Relaxed structures: Hf3Si2

Films of Hf3Si2 with (101) faces were cut to different thicknesses. Each has the bulk's composition, and bare surfaces. The in-plane lattice was held at the bulk's, and all atoms relaxed.

The (101) surface of Hf3Si2 (P4/mbm), 4.8 Å film, relaxed in r2SCAN:
15
Lattice="6.9992 0 0 0 7.8988 0 0 0 17.3176" pbc="T T F"
Hf 5.642 1.432 6.748
Si 2.62 5.435 6.699
Hf 0.04 6.187 7.086
Si 4.376 6.995 7.209
Hf 1.233 3.444 7.796
Si 0.869 0.736 8.039
Hf 4.72 4.3 8.1
Hf 3.5 1.452 8.659
Hf 2.279 6.503 9.218
Si 6.13 2.168 9.279
Hf 5.766 7.359 9.522
Si 2.623 3.808 10.108
Hf 6.96 4.616 10.232
Hf 1.357 1.473 10.569
Si 4.38 5.368 10.619

The (101) surface of Hf3Si2 (P4/mbm), 4.8 Å film, relaxed in PBEsol:
15
Lattice="6.9787 0 0 0 7.8554 0 0 0 17.3176" pbc="T T F"
Si 2.611 5.391 6.714
Hf 5.63 1.423 6.771
Hf 0.021 6.133 7.136
Si 4.351 6.962 7.252
Hf 1.229 3.411 7.796
Si 0.883 0.717 8.022
Hf 4.701 4.271 8.112
Hf 3.489 1.444 8.659
Hf 2.278 6.473 9.206
Si 6.096 2.171 9.296
Hf 5.75 7.333 9.522
Si 2.627 3.782 10.066
Hf 6.957 4.611 10.182
Hf 1.349 1.466 10.546
Si 4.368 5.353 10.604

The (101) surface of Hf3Si2 (P4/mbm), 6.4 Å film, relaxed in r2SCAN:
20
Lattice="6.9992 0 0 0 7.8988 0 0 0 18.9196" pbc="T T F"
Hf 5.713 1.332 6.702
Si 2.626 5.454 6.697
Hf 0.054 6.21 7.146
Si 4.368 6.994 7.283
Hf 1.203 3.409 7.637
Si 0.89 0.72 8.146
Hf 4.716 4.277 8.081
Hf 3.517 1.409 8.694
Si 6.141 2.212 9.116
Hf 2.269 6.522 9.264
Hf 5.769 7.398 9.655
Si 2.641 3.81 9.804
Hf 0.017 4.612 10.225
Hf 1.217 1.745 10.838
Si 4.39 5.301 10.774
Hf 4.702 2.612 11.282
Si 0.869 6.927 11.636
Hf 3.553 7.71 11.774
Si 6.125 0.567 12.223
Hf 2.214 4.689 12.218

The (101) surface of Hf3Si2 (P4/mbm), 6.4 Å film, relaxed in PBEsol:
20
Lattice="6.9787 0 0 0 7.8554 0 0 0 18.9196" pbc="T T F"
Hf 5.702 1.319 6.726
Si 2.622 5.39 6.748
Hf 0.046 6.163 7.178
Si 4.353 6.951 7.319
Hf 1.168 3.374 7.647
Hf 4.725 4.255 8.11
Si 0.894 0.704 8.153
Hf 3.506 1.41 8.687
Si 6.118 2.189 9.135
Hf 2.271 6.498 9.271
Hf 5.76 7.345 9.649
Si 2.629 3.799 9.785
Hf 0.017 4.579 10.232
Hf 1.236 1.733 10.81
Si 4.383 5.284 10.766
Hf 4.657 2.614 11.273
Si 0.863 6.893 11.601
Hf 3.536 7.68 11.742
Si 6.111 0.599 12.172
Hf 2.213 4.669 12.194

The (101) surface of Hf3Si2 (P4/mbm), 8.0 Å film, relaxed in r2SCAN:
25
Lattice="6.9992 0 0 0 7.8988 0 0 0 20.5215" pbc="T T F"
Si 2.627 5.425 6.637
Hf 5.714 1.317 6.718
Hf 0.048 6.195 7.099
Si 4.374 6.978 7.249
Hf 1.228 3.405 7.706
Si 0.909 0.704 8.093
Hf 4.711 4.262 8.06
Hf 3.519 1.423 8.727
Si 6.164 2.201 9.131
Hf 2.288 6.487 9.164
Hf 5.764 7.425 9.638
Si 2.642 3.803 9.903
Hf 0 4.569 10.261
Si 4.357 5.335 10.619
Hf 1.235 1.713 10.883
Hf 4.711 2.651 11.358
Si 0.835 6.938 11.391
Hf 3.48 7.715 11.794
Si 6.09 0.536 12.428
Hf 2.289 4.877 12.462
Hf 5.771 5.733 12.815
Si 2.626 2.16 13.272
Hf 6.951 2.943 13.423
Hf 1.286 7.822 13.804
Si 4.372 3.713 13.884

The (101) surface of Hf3Si2 (P4/mbm), 8.0 Å film, relaxed in PBEsol:
25
Lattice="6.9787 0 0 0 7.8554 0 0 0 20.5215" pbc="T T F"
Hf 5.704 1.299 6.74
Si 2.62 5.375 6.679
Hf 0.04 6.157 7.135
Si 4.357 6.935 7.3
Hf 1.207 3.375 7.721
Si 0.911 0.69 8.116
Hf 4.708 4.237 8.087
Hf 3.508 1.417 8.718
Si 6.144 2.185 9.144
Hf 2.286 6.456 9.177
Hf 5.739 7.381 9.647
Si 2.632 3.783 9.898
Hf 0 4.544 10.261
Si 4.347 5.305 10.624
Hf 1.24 1.708 10.874
Hf 4.693 2.632 11.344
Si 0.835 6.903 11.378
Hf 3.471 7.671 11.803
Si 6.068 0.543 12.405
Hf 2.271 4.851 12.435
Hf 5.772 5.713 12.801
Si 2.621 2.153 13.222
Hf 6.939 2.931 13.386
Si 4.358 3.713 13.843
Hf 1.275 7.789 13.781

The (101) surface of Hf3Si2 (P4/mbm), 9.6 Å film, relaxed in r2SCAN:
30
Lattice="6.9992 0 0 0 7.8988 0 0 0 22.1234" pbc="T T F"
Hf 5.692 1.331 6.685
Si 2.609 5.451 6.662
Hf 0.038 6.214 7.1
Si 4.373 6.986 7.265
Hf 1.215 3.42 7.695
Si 0.896 0.714 8.089
Hf 4.698 4.279 8.063
Hf 3.519 1.436 8.681
Si 6.147 2.211 9.098
Hf 2.274 6.498 9.219
Hf 5.777 7.423 9.654
Si 2.647 3.802 9.879
Hf 0.01 4.578 10.271
Si 4.367 5.327 10.64
Hf 1.233 1.697 10.775
Hf 4.733 2.659 11.348
Si 0.867 6.928 11.484
Hf 3.51 7.678 11.852
Si 6.147 0.554 12.244
Hf 2.277 4.832 12.469
Hf 5.774 5.757 12.904
Si 2.647 2.146 13.026
Hf 0.02 2.92 13.443
Si 4.395 3.642 14.034
Hf 1.198 0.078 14.06
Hf 4.714 0.937 14.429
Si 0.874 5.269 14.858
Hf 3.538 6.041 15.024
Hf 2.192 3.025 15.438
Si 6.109 6.804 15.461

The (101) surface of Hf3Si2 (P4/mbm), 9.6 Å film, relaxed in PBEsol:
30
Lattice="6.9787 0 0 0 7.8554 0 0 0 22.1234" pbc="T T F"
Hf 5.679 1.307 6.72
Si 2.6 5.395 6.713
Hf 0.026 6.165 7.146
Si 4.354 6.937 7.323
Hf 1.199 3.383 7.722
Si 0.902 0.692 8.111
Hf 4.694 4.247 8.096
Hf 3.511 1.426 8.693
Si 6.127 2.189 9.122
Hf 2.271 6.464 9.238
Hf 5.76 7.373 9.666
Si 2.639 3.779 9.887
Hf 0.01 4.551 10.271
Si 4.355 5.299 10.644
Hf 1.234 1.685 10.774
Hf 4.723 2.647 11.35
Si 0.865 6.889 11.48
Hf 3.5 7.637 11.852
Si 6.128 0.554 12.236
Hf 2.271 4.815 12.457
Hf 5.761 5.724 12.886
Si 2.637 2.144 13.001
Hf 0.021 2.906 13.431
Hf 1.204 0.085 14.027
Si 4.391 3.64 14.012
Hf 4.689 0.95 14.402
Si 0.865 5.251 14.8
Hf 3.515 6.023 14.978
Hf 2.19 3.026 15.403
Si 6.09 6.793 15.41
